Relaxed structures: Na2AcSbTe4

One point defect at a time was put into Na2AcSbTe4: Te-on-Sb antisite; Te interstitial. The perfect cell has 32 atoms. Its lattice was held, and the atoms relaxed.

A neutral Te-on-Sb antisite in Na2AcSbTe4 (P2/m), 32-atom cell, relaxed in r2SCAN:
{"group": "C2/m", "cell": {"a": 15.957, "b": 18.42, "c": 9.228, "beta": 125.21}, "sites": [["Ac", "8j", 0.2497, 0.1257, 0.0014], ["Na", "2a", 0, 0, 0], ["Na", "2b", 0, 0.5, 0], ["Na", "4g", 0, 0.2544, 0], ["Na", "8j", 0.2491, 0.3744, 0.5003], ["Sb", "2d", 0, 0.5, 0.5], ["Sb", "4h", 0, 0.2499, 0.5], ["Te", "2c", 0, 0, 0.5], ["Te", "4i", 0.2341, 0, 0.7271], ["Te", "4i", 0.241, 0.5, 0.7347], ["Te", "8j", 0.0034, 0.3769, 0.2693], ["Te", "8j", 0.005, 0.1295, 0.2702], ["Te", "8j", 0.2403, 0.2497, 0.7338]]}

A neutral Te-on-Sb antisite in Na2AcSbTe4 (P2/m), 32-atom cell, relaxed in PBEsol:
{"group": "C2/m", "cell": {"a": 15.729, "b": 18.202, "c": 9.109, "beta": 125.01}, "sites": [["Ac", "8j", 0.2499, 0.1257, 0.0018], ["Na", "2a", 0, 0, 0], ["Na", "2b", 0, 0.5, 0], ["Na", "4g", 0, 0.2531, 0], ["Na", "8j", 0.2493, 0.3746, 0.5004], ["Sb", "2d", 0, 0.5, 0.5], ["Sb", "4h", 0, 0.2503, 0.5], ["Te", "2c", 0, 0, 0.5], ["Te", "4i", 0.2344, 0, 0.7273], ["Te", "4i", 0.2402, 0.5, 0.7337], ["Te", "8j", 0.0038, 0.3763, 0.2707], ["Te", "8j", 0.0049, 0.1273, 0.2722], ["Te", "8j", 0.2401, 0.2497, 0.733]]}

A neutral Te interstitial in Na2AcSbTe4 (P2/m), 32-atom cell, relaxed in r2SCAN:
33
Lattice="5.3376 0 7.5278 2.6569 -9.2102 -7.5231 2.6569 9.2102 -7.5231" pbc="T T T"
Te 5.49 -0.062 -9.364
Na 6.613 -2.302 -7.492
Na 6.779 2.303 -7.537
Te 7.728 -4.546 -5.618
Te 4.078 -2.457 -5.53
Te 7.866 0.037 -5.497
Te 7.866 4.568 -5.497
Te 4.078 7.062 -5.53
Te 3.92 -6.908 -5.375
Te 4.533 2.303 -5.261
Sb 5.29 -9.107 -3.732
Sb 5.29 -4.708 -3.732
Ac 9.281 -2.302 -3.73
Sb 5.283 -0.275 -3.73
Sb 5.283 4.88 -3.73
Ac 9.134 2.303 -3.335
Te 6.029 2.303 -2.202
Te 6.651 -6.908 -2.081
Te 2.7 0.034 -1.964
Te 2.7 4.571 -1.964
Te 6.492 -2.451 -1.928
Te 6.492 7.056 -1.928
Te 2.833 -4.543 -1.841
Na 7.952 -9.088 0.035
Na 7.952 -4.727 0.035
Na 3.956 -2.303 0.031
Na 7.982 -0.644 0.021
Te 7.944 2.303 0.036
Na 7.982 5.249 0.021
Na 3.784 2.303 0.073
Te 5.071 -0.059 1.905
Ac 6.77 2.303 3.407
Ac 6.624 -2.303 3.793

A neutral Te interstitial in Na2AcSbTe4 (P2/m), 32-atom cell, relaxed in PBEsol:
33
Lattice="5.2854 0 7.4192 2.6281 -9.1009 -7.4125 2.6281 9.1009 -7.4125" pbc="T T T"
Te 5.433 -0.059 -9.224
Na 6.545 -2.275 -7.381
Na 6.73 2.275 -7.448
Te 7.653 -4.495 -5.541
Te 4.04 -2.459 -5.447
Te 7.778 0.043 -5.413
Te 7.778 4.507 -5.413
Te 4.04 7.01 -5.447
Te 3.84 -6.826 -5.283
Te 4.519 2.275 -5.175
Sb 5.235 -8.988 -3.675
Sb 5.235 -4.664 -3.675
Ac 9.186 -2.275 -3.674
Sb 5.228 -0.301 -3.674
Sb 5.228 4.851 -3.674
Ac 9.014 2.275 -3.262
Te 5.935 2.275 -2.176
Te 6.621 -6.826 -2.06
Te 6.422 -2.454 -1.9
Te 2.678 0.04 -1.936
Te 2.678 4.51 -1.936
Te 6.422 7.005 -1.9
Te 2.805 -4.492 -1.811
Na 7.871 -8.97 0.038
Na 7.871 -4.682 0.038
Na 3.917 -2.276 0.032
Na 7.896 -0.648 0.025
Te 7.865 2.275 0.036
Na 7.896 5.198 0.025
Na 3.723 2.275 0.097
Te 5.025 -0.056 1.872
Ac 6.729 2.275 3.335
Ac 6.558 -2.276 3.738
